Relaxed structures: EuZn2Ge2

Biaxial strain was applied to EuZn2Ge2 in the (110) plane. Positive strain is tensile. Indices refer to the conventional cell of the ordered crystal (P4/nmm). The atoms and the rest of the lattice relaxed, so that the only stress is the imposed one.

EuZn2Ge2 (P4/nmm), spin-polarized, relaxed in PBEsol (VASP):
{"group": "P4/nmm", "origin": 2, "cell": {"a": 4.259, "c": 10.407}, "sites": [["Eu", "2c", 0.25, 0.25, 0.2501], ["Ge", "2a", 0.25, 0.75, 0], ["Ge", "2c", 0.25, 0.25, 0.6356], ["Zn", "2b", 0.25, 0.75, 0.5], ["Zn", "2c", 0.25, 0.25, 0.8665]]}

EuZn2Ge2 (P4/nmm), +1.5% biaxial strain in the (110) plane, spin-polarized, relaxed in PBEsol (VASP):
{"group": "Cmme", "cell": {"a": 5.965, "b": 6.114, "c": 10.563}, "sites": [["Eu", "4g", 0, 0.25, 0.2501], ["Ge", "4a", 0.25, 0, 0], ["Ge", "4g", 0, 0.25, 0.636], ["Zn", "4b", 0.25, 0, 0.5], ["Zn", "4g", 0, 0.25, 0.8663]]}

EuZn2Ge2 (P4/nmm), +3% biaxial strain in the (110) plane, spin-polarized, relaxed in PBEsol (VASP):
{"group": "Cmme", "cell": {"a": 5.906, "b": 6.204, "c": 10.719}, "sites": [["Eu", "4g", 0, 0.25, 0.2501], ["Ge", "4a", 0.25, 0, 0], ["Ge", "4g", 0, 0.25, 0.6363], ["Zn", "4b", 0.25, 0, 0.5], ["Zn", "4g", 0, 0.25, 0.8661]]}

EuZn2Ge2 (P4/nmm), +4.5% biaxial strain in the (110) plane, spin-polarized, relaxed in PBEsol (VASP):
{"group": "Cmme", "cell": {"a": 5.853, "b": 6.295, "c": 10.875}, "sites": [["Eu", "4g", 0, 0.25, 0.2499], ["Ge", "4a", 0.25, 0, 0], ["Ge", "4g", 0, 0.25, 0.6366], ["Zn", "4b", 0.25, 0, 0.5], ["Zn", "4g", 0, 0.25, 0.8664]]}

EuZn2Ge2 (P4/nmm), +4.5% biaxial strain in the (110) plane, other dimensions held, spin-polarized, relaxed in PBEsol (VASP):
{"group": "Cmme", "cell": {"a": 6.024, "b": 6.295, "c": 10.875}, "sites": [["Eu", "4g", 0, 0.25, 0.2507], ["Ge", "4a", 0.25, 0, 0], ["Ge", "4g", 0, 0.25, 0.6359], ["Zn", "4b", 0.25, 0, 0.5], ["Zn", "4g", 0, 0.25, 0.8667]]}
